Relaxed structures: C7H5Br2NO2

A uniaxial stress strained C7H5Br2NO2 along [010]. Positive strain is tensile. The atoms and the rest of the lattice relaxed, so that the only stress is the imposed one.

C7H5Br2NO2 (P-1), relaxed in r2SCAN+rVV10:
{"group": "P-1", "cell": {"a": 4.258, "b": 8.657, "c": 11.62, "alpha": 74.44, "beta": 80.0, "gamma": 79.14}, "sites": [["Br", "2i", 0.1144, 0.7198, 0.0941], ["Br", "2i", 0.3797, 0.0349, 0.1807], ["C", "2i", 0.2168, 0.637, 0.5588], ["C", "2i", 0.2821, 0.3765, 0.1524], ["C", "2i", 0.3087, 0.5176, 0.1831], ["C", "2i", 0.3939, 0.6357, 0.6546], ["C", "2i", 0.4152, 0.2286, 0.2203], ["C", "2i", 0.4258, 0.7808, 0.6822], ["C", "2i", 0.4696, 0.5136, 0.2776], ["H", "2i", 0.1574, 0.3803, 0.0778], ["H", "2i", 0.1721, 0.1359, 0.6267], ["H", "2i", 0.1915, 0.521, 0.5444], ["H", "2i", 0.2008, 0.9055, 0.552], ["H", "2i", 0.4932, 0.6245, 0.2995], ["N", "2i", 0.087, 0.7718, 0.495], ["O", "2i", 0.0801, 0.2473, 0.5905], ["O", "2i", 0.3073, 0.9255, 0.6161]]}

C7H5Br2NO2 (P-1), -1% uniaxial strain along [010], relaxed in r2SCAN+D3(BJ):
{"group": "P-1", "cell": {"a": 4.297, "b": 8.586, "c": 11.738, "alpha": 74.37, "beta": 80.59, "gamma": 79.56}, "sites": [["Br", "2i", 0.1181, 0.7201, 0.0934], ["Br", "2i", 0.3813, 0.0307, 0.1831], ["C", "2i", 0.2189, 0.6352, 0.5599], ["C", "2i", 0.2841, 0.3747, 0.1537], ["C", "2i", 0.3105, 0.5175, 0.1833], ["C", "2i", 0.3939, 0.635, 0.6551], ["C", "2i", 0.4168, 0.2263, 0.2216], ["C", "2i", 0.4248, 0.7819, 0.6819], ["C", "2i", 0.4702, 0.5147, 0.277], ["H", "2i", 0.1606, 0.3776, 0.0798], ["H", "2i", 0.1671, 0.1377, 0.625], ["H", "2i", 0.1952, 0.5182, 0.5456], ["H", "2i", 0.2004, 0.9057, 0.5525], ["H", "2i", 0.4929, 0.6268, 0.2983], ["N", "2i", 0.0896, 0.7704, 0.4962], ["O", "2i", 0.0745, 0.2495, 0.5891], ["O", "2i", 0.3057, 0.927, 0.6159]]}

C7H5Br2NO2 (P-1), -1% uniaxial strain along [010], relaxed in rVV10:
{"group": "P-1", "cell": {"a": 4.241, "b": 8.54, "c": 11.896, "alpha": 74.22, "beta": 80.88, "gamma": 79.96}, "sites": [["Br", "2i", 0.113, 0.7268, 0.0876], ["Br", "2i", 0.3732, 0.0276, 0.1785], ["C", "2i", 0.2263, 0.633, 0.5624], ["C", "2i", 0.2829, 0.3765, 0.1486], ["C", "2i", 0.309, 0.5207, 0.1782], ["C", "2i", 0.3988, 0.6335, 0.6585], ["C", "2i", 0.4127, 0.2263, 0.2175], ["C", "2i", 0.4315, 0.782, 0.6852], ["C", "2i", 0.4672, 0.5179, 0.2726], ["H", "2i", 0.16, 0.1395, 0.6263], ["H", "2i", 0.1605, 0.3792, 0.0741], ["H", "2i", 0.202, 0.514, 0.549], ["H", "2i", 0.2127, 0.9096, 0.553], ["H", "2i", 0.4889, 0.6313, 0.2941], ["N", "2i", 0.0989, 0.7696, 0.497], ["O", "2i", 0.0634, 0.2529, 0.5901], ["O", "2i", 0.3162, 0.9302, 0.6176]]}

C7H5Br2NO2 (P-1), -1% uniaxial strain along [010], relaxed in r2SCAN+rVV10:
{"group": "P-1", "cell": {"a": 4.275, "b": 8.566, "c": 11.631, "alpha": 74.31, "beta": 80.01, "gamma": 79.43}, "sites": [["Br", "2i", 0.1137, 0.7222, 0.0931], ["Br", "2i", 0.3794, 0.0313, 0.1817], ["C", "2i", 0.2183, 0.6349, 0.5598], ["C", "2i", 0.2822, 0.3761, 0.1525], ["C", "2i", 0.3084, 0.519, 0.1826], ["C", "2i", 0.3944, 0.6343, 0.6554], ["C", "2i", 0.4154, 0.2272, 0.2206], ["C", "2i", 0.4258, 0.7813, 0.6824], ["C", "2i", 0.4689, 0.516, 0.2767], ["H", "2i", 0.1578, 0.3792, 0.0782], ["H", "2i", 0.1698, 0.1372, 0.6257], ["H", "2i", 0.1938, 0.5175, 0.5456], ["H", "2i", 0.2008, 0.9061, 0.5523], ["H", "2i", 0.4916, 0.6284, 0.2983], ["N", "2i", 0.0885, 0.7706, 0.4959], ["O", "2i", 0.0771, 0.2494, 0.5894], ["O", "2i", 0.3068, 0.927, 0.6161]]}

C7H5Br2NO2 (P-1), +1% uniaxial strain along [010], relaxed in r2SCAN+D3(BJ):
{"group": "P-1", "cell": {"a": 4.268, "b": 8.761, "c": 11.703, "alpha": 74.64, "beta": 80.57, "gamma": 79.03}, "sites": [["Br", "2i", 0.1197, 0.7149, 0.0958], ["Br", "2i", 0.3834, 0.0375, 0.1809], ["C", "2i", 0.2158, 0.6398, 0.5576], ["C", "2i", 0.2848, 0.3752, 0.1535], ["C", "2i", 0.3116, 0.5144, 0.1845], ["C", "2i", 0.3922, 0.638, 0.6535], ["C", "2i", 0.4175, 0.2288, 0.221], ["C", "2i", 0.424, 0.7811, 0.6815], ["C", "2i", 0.4721, 0.5097, 0.279], ["H", "2i", 0.1609, 0.3794, 0.079], ["H", "2i", 0.1714, 0.1348, 0.6273], ["H", "2i", 0.1908, 0.5255, 0.5427], ["H", "2i", 0.1996, 0.9048, 0.5519], ["H", "2i", 0.496, 0.619, 0.3011], ["N", "2i", 0.0865, 0.773, 0.4942], ["O", "2i", 0.0799, 0.245, 0.5915], ["O", "2i", 0.3056, 0.9243, 0.6159]]}

C7H5Br2NO2 (P-1), +1% uniaxial strain along [010], relaxed in rVV10:
{"group": "P-1", "cell": {"a": 4.231, "b": 8.713, "c": 11.761, "alpha": 74.69, "beta": 80.76, "gamma": 79.49}, "sites": [["Br", "2i", 0.1136, 0.7214, 0.0917], ["Br", "2i", 0.3748, 0.035, 0.1753], ["C", "2i", 0.2208, 0.6379, 0.5592], ["C", "2i", 0.2827, 0.3772, 0.1486], ["C", "2i", 0.3098, 0.5175, 0.1804], ["C", "2i", 0.3956, 0.6367, 0.6562], ["C", "2i", 0.4131, 0.2291, 0.2166], ["C", "2i", 0.4298, 0.7811, 0.6848], ["C", "2i", 0.47, 0.5126, 0.2757], ["H", "2i", 0.1591, 0.3814, 0.0733], ["H", "2i", 0.1668, 0.1364, 0.6296], ["H", "2i", 0.1954, 0.5219, 0.5446], ["H", "2i", 0.2099, 0.9086, 0.5525], ["H", "2i", 0.4937, 0.6229, 0.2985], ["N", "2i", 0.093, 0.7723, 0.4943], ["O", "2i", 0.0723, 0.2481, 0.5936], ["O", "2i", 0.3147, 0.9272, 0.6181]]}

C7H5Br2NO2 (P-1), +1% uniaxial strain along [010], relaxed in r2SCAN+rVV10:
{"group": "P-1", "cell": {"a": 4.24, "b": 8.741, "c": 11.608, "alpha": 74.59, "beta": 80.04, "gamma": 78.88}, "sites": [["Br", "2i", 0.1153, 0.7172, 0.0954], ["Br", "2i", 0.3817, 0.0382, 0.1794], ["C", "2i", 0.2155, 0.6394, 0.5575], ["C", "2i", 0.283, 0.3767, 0.1522], ["C", "2i", 0.3096, 0.516, 0.1837], ["C", "2i", 0.393, 0.6373, 0.6538], ["C", "2i", 0.4161, 0.2297, 0.2199], ["C", "2i", 0.4252, 0.7806, 0.682], ["C", "2i", 0.4707, 0.511, 0.2787], ["H", "2i", 0.1585, 0.3811, 0.0772], ["H", "2i", 0.1739, 0.1344, 0.6281], ["H", "2i", 0.1897, 0.5248, 0.5427], ["H", "2i", 0.2005, 0.9052, 0.5517], ["H", "2i", 0.4946, 0.6206, 0.3011], ["N", "2i", 0.0858, 0.7732, 0.4938], ["O", "2i", 0.0821, 0.2449, 0.592], ["O", "2i", 0.3072, 0.9243, 0.6161]]}

C7H5Br2NO2 (P-1), +2% uniaxial strain along [010], relaxed in r2SCAN+D3(BJ):
{"group": "P-1", "cell": {"a": 4.233, "b": 8.847, "c": 11.739, "alpha": 74.62, "beta": 80.78, "gamma": 78.89}, "sites": [["Br", "2i", 0.1196, 0.7129, 0.0963], ["Br", "2i", 0.3831, 0.0414, 0.1794], ["C", "2i", 0.2168, 0.6424, 0.5563], ["C", "2i", 0.2847, 0.376, 0.153], ["C", "2i", 0.3114, 0.5133, 0.1847], ["C", "2i", 0.3932, 0.6395, 0.6528], ["C", "2i", 0.4169, 0.2302, 0.2204], ["C", "2i", 0.4252, 0.7808, 0.6814], ["C", "2i", 0.4716, 0.5074, 0.2798], ["H", "2i", 0.161, 0.381, 0.078], ["H", "2i", 0.1707, 0.1328, 0.6291], ["H", "2i", 0.1913, 0.5296, 0.541], ["H", "2i", 0.2018, 0.9049, 0.5515], ["H", "2i", 0.4959, 0.6152, 0.3024], ["N", "2i", 0.0878, 0.7749, 0.4927], ["O", "2i", 0.079, 0.2421, 0.5934], ["O", "2i", 0.3075, 0.9232, 0.616]]}

C7H5Br2NO2 (P-1), +2% uniaxial strain along [010], relaxed in rVV10:
{"group": "P-1", "cell": {"a": 4.218, "b": 8.799, "c": 11.729, "alpha": 74.87, "beta": 80.76, "gamma": 79.22}, "sites": [["Br", "2i", 0.1139, 0.7188, 0.0932], ["Br", "2i", 0.3766, 0.0384, 0.1738], ["C", "2i", 0.2193, 0.6403, 0.5577], ["C", "2i", 0.2831, 0.3774, 0.1485], ["C", "2i", 0.3103, 0.5159, 0.1812], ["C", "2i", 0.3947, 0.6382, 0.6553], ["C", "2i", 0.4138, 0.2303, 0.2162], ["C", "2i", 0.4292, 0.7808, 0.6846], ["C", "2i", 0.4709, 0.5101, 0.277], ["H", "2i", 0.1594, 0.3823, 0.0727], ["H", "2i", 0.1684, 0.1346, 0.6312], ["H", "2i", 0.1933, 0.5258, 0.5427], ["H", "2i", 0.2093, 0.9082, 0.5522], ["H", "2i", 0.495, 0.6189, 0.3004], ["N", "2i", 0.0917, 0.7739, 0.4929], ["O", "2i", 0.0745, 0.2455, 0.5953], ["O", "2i", 0.3142, 0.9258, 0.6183]]}

C7H5Br2NO2 (P-1), +2% uniaxial strain along [010], relaxed in r2SCAN+rVV10:
{"group": "P-1", "cell": {"a": 4.216, "b": 8.828, "c": 11.618, "alpha": 74.7, "beta": 80.12, "gamma": 78.68}, "sites": [["Br", "2i", 0.1166, 0.7144, 0.0963], ["Br", "2i", 0.3827, 0.0414, 0.1782], ["C", "2i", 0.2153, 0.642, 0.5562], ["C", "2i", 0.2838, 0.3768, 0.152], ["C", "2i", 0.3103, 0.5142, 0.1842], ["C", "2i", 0.3931, 0.639, 0.6529], ["C", "2i", 0.4164, 0.2307, 0.2196], ["C", "2i", 0.4256, 0.7805, 0.6818], ["C", "2i", 0.4711, 0.5083, 0.2798], ["H", "2i", 0.1596, 0.3818, 0.0766], ["H", "2i", 0.1741, 0.1326, 0.6298], ["H", "2i", 0.1889, 0.5288, 0.5409], ["H", "2i", 0.2019, 0.9052, 0.5511], ["H", "2i", 0.4955, 0.6165, 0.3026], ["N", "2i", 0.0859, 0.7749, 0.4925], ["O", "2i", 0.0824, 0.2423, 0.5937], ["O", "2i", 0.3085, 0.9233, 0.616]]}

C7H5Br2NO2 (P-1), +2% uniaxial strain along [010], other dimensions held, relaxed in r2SCAN+D3(BJ):
{"group": "P-1", "cell": {"a": 4.288, "b": 8.847, "c": 11.743, "alpha": 74.03, "beta": 80.5, "gamma": 79.05}, "sites": [["Br", "2i", 0.1168, 0.7124, 0.0963], ["Br", "2i", 0.3873, 0.0401, 0.1815], ["C", "2i", 0.2169, 0.6415, 0.5581], ["C", "2i", 0.2843, 0.3751, 0.1541], ["C", "2i", 0.3094, 0.5128, 0.1849], ["C", "2i", 0.393, 0.6393, 0.6536], ["C", "2i", 0.4186, 0.2294, 0.2215], ["C", "2i", 0.4228, 0.7811, 0.6814], ["C", "2i", 0.4695, 0.5075, 0.2792], ["H", "2i", 0.1609, 0.3796, 0.0798], ["H", "2i", 0.1703, 0.1341, 0.6268], ["H", "2i", 0.1932, 0.5283, 0.5432], ["H", "2i", 0.1969, 0.9046, 0.5524], ["H", "2i", 0.492, 0.6156, 0.3011], ["N", "2i", 0.0865, 0.7739, 0.4946], ["O", "2i", 0.0792, 0.2435, 0.5907], ["O", "2i", 0.3023, 0.9235, 0.6162]]}

C7H5Br2NO2 (P-1), +2% uniaxial strain along [010], other dimensions held, relaxed in rVV10:
{"group": "P-1", "cell": {"a": 4.281, "b": 8.799, "c": 11.745, "alpha": 74.07, "beta": 80.36, "gamma": 79.46}, "sites": [["Br", "2i", 0.1092, 0.7182, 0.0934], ["Br", "2i", 0.3832, 0.0369, 0.176], ["C", "2i", 0.22, 0.6391, 0.5599], ["C", "2i", 0.2827, 0.3764, 0.1498], ["C", "2i", 0.3069, 0.5154, 0.1815], ["C", "2i", 0.3948, 0.6379, 0.6563], ["C", "2i", 0.4167, 0.2294, 0.2172], ["C", "2i", 0.4255, 0.781, 0.6849], ["C", "2i", 0.467, 0.5102, 0.2764], ["H", "2i", 0.1593, 0.3809, 0.0748], ["H", "2i", 0.1686, 0.1363, 0.6281], ["H", "2i", 0.1967, 0.5241, 0.5454], ["H", "2i", 0.2006, 0.9076, 0.554], ["H", "2i", 0.4878, 0.6195, 0.2991], ["N", "2i", 0.0898, 0.7726, 0.4955], ["O", "2i", 0.0752, 0.2472, 0.5917], ["O", "2i", 0.3059, 0.9261, 0.619]]}

C7H5Br2NO2 (P-1), +2% uniaxial strain along [010], other dimensions held, relaxed in r2SCAN+rVV10:
{"group": "P-1", "cell": {"a": 4.253, "b": 8.827, "c": 11.657, "alpha": 74.06, "beta": 80.0, "gamma": 79.0}, "sites": [["Br", "2i", 0.1148, 0.7141, 0.0961], ["Br", "2i", 0.3855, 0.0404, 0.1803], ["C", "2i", 0.2159, 0.6413, 0.5575], ["C", "2i", 0.2835, 0.3762, 0.153], ["C", "2i", 0.3087, 0.514, 0.1845], ["C", "2i", 0.3932, 0.6388, 0.6534], ["C", "2i", 0.4176, 0.2301, 0.2206], ["C", "2i", 0.4237, 0.7807, 0.6816], ["C", "2i", 0.4692, 0.5084, 0.2792], ["H", "2i", 0.1596, 0.381, 0.0782], ["H", "2i", 0.1733, 0.1335, 0.6279], ["H", "2i", 0.191, 0.5278, 0.5427], ["H", "2i", 0.198, 0.905, 0.5519], ["H", "2i", 0.4918, 0.6169, 0.3015], ["N", "2i", 0.0854, 0.7742, 0.494], ["O", "2i", 0.0819, 0.2433, 0.5916], ["O", "2i", 0.3041, 0.9236, 0.6161]]}
